Relaxed structures: MnPdPtO6

In MnPdPtO6, the spins of the Mn atoms were started parallel, alternating in sign from one plane of Mn to the next, or absent. Indices refer to the conventional cell of the ordered crystal (P-31c). The atoms, the lattice and the sizes of the moments relaxed in each state.

MnPdPtO6 (P-31c), spins ferromagnetic, relaxed in r2SCAN+rVV10 (VASP):
{"group": "P-31c", "cell": {"a": 5.225, "c": 8.415}, "sites": [["Mn", "2c", "1/3", "2/3", 0.25], ["O", "12i", 0.0123, 0.3462, 0.3632], ["Pd", "2d", "1/3", "2/3", 0.75], ["Pt", "2a", 0, 0, 0.25]]}

MnPdPtO6 (P-31c), spins ferromagnetic, relaxed in rev-vdW-DF2 (VASP):
{"group": "P-31c", "cell": {"a": 5.257, "c": 8.523}, "sites": [["Mn", "2c", "1/3", "2/3", 0.25], ["O", "12i", 0.013, 0.3463, 0.3619], ["Pd", "2d", "1/3", "2/3", 0.75], ["Pt", "2a", 0, 0, 0.25]]}

MnPdPtO6 (P-31c), spins ferromagnetic, relaxed in SCAN+rVV10 (VASP):
{"group": "P-31c", "cell": {"a": 5.204, "c": 8.441}, "sites": [["Mn", "2c", "1/3", "2/3", 0.25], ["O", "12i", 0.0124, 0.3458, 0.3626], ["Pd", "2d", "1/3", "2/3", 0.75], ["Pt", "2a", 0, 0, 0.25]]}

MnPdPtO6 (P-31c), spins alternating (0001) planes, relaxed in r2SCAN+rVV10 (VASP):
{"group": "P-31c", "cell": {"a": 5.225, "c": 8.414}, "sites": [["Mn", "2c", "1/3", "2/3", 0.25], ["O", "12i", 0.0123, 0.3462, 0.3632], ["Pd", "2d", "1/3", "2/3", 0.75], ["Pt", "2a", 0, 0, 0.25]]}

MnPdPtO6 (P-31c), spins alternating (0001) planes, relaxed in rev-vdW-DF2 (VASP):
{"group": "P-31c", "cell": {"a": 5.256, "c": 8.525}, "sites": [["Mn", "2c", "1/3", "2/3", 0.25], ["O", "12i", 0.013, 0.3463, 0.3618], ["Pd", "2d", "1/3", "2/3", 0.75], ["Pt", "2a", 0, 0, 0.25]]}

MnPdPtO6 (P-31c), spins alternating (0001) planes, relaxed in SCAN+rVV10 (VASP):
{"group": "P-31c", "cell": {"a": 5.204, "c": 8.443}, "sites": [["Mn", "2c", "1/3", "2/3", 0.25], ["O", "12i", 0.0124, 0.3458, 0.3625], ["Pd", "2d", "1/3", "2/3", 0.75], ["Pt", "2a", 0, 0, 0.25]]}

MnPdPtO6 (P-31c), no spin, relaxed in r2SCAN+rVV10 (VASP):
{"group": "P-31c", "cell": {"a": 5.225, "c": 8.313}, "sites": [["Mn", "2c", "1/3", "2/3", 0.25], ["O", "12i", 0.0152, 0.3481, 0.362], ["Pd", "2d", "1/3", "2/3", 0.75], ["Pt", "2a", 0, 0, 0.25]]}

MnPdPtO6 (P-31c), no spin, relaxed in rev-vdW-DF2 (VASP):
{"group": "P-31c", "cell": {"a": 5.261, "c": 8.415}, "sites": [["Mn", "2c", "1/3", "2/3", 0.25], ["O", "12i", 0.0166, 0.3488, 0.3609], ["Pd", "2d", "1/3", "2/3", 0.75], ["Pt", "2a", 0, 0, 0.25]]}

MnPdPtO6 (P-31c), no spin, relaxed in SCAN+rVV10 (VASP):
{"group": "P-31c", "cell": {"a": 5.21, "c": 8.329}, "sites": [["Mn", "2c", "1/3", "2/3", 0.25], ["O", "12i", 0.014, 0.3465, 0.3614], ["Pd", "2d", "1/3", "2/3", 0.75], ["Pt", "2a", 0, 0, 0.25]]}
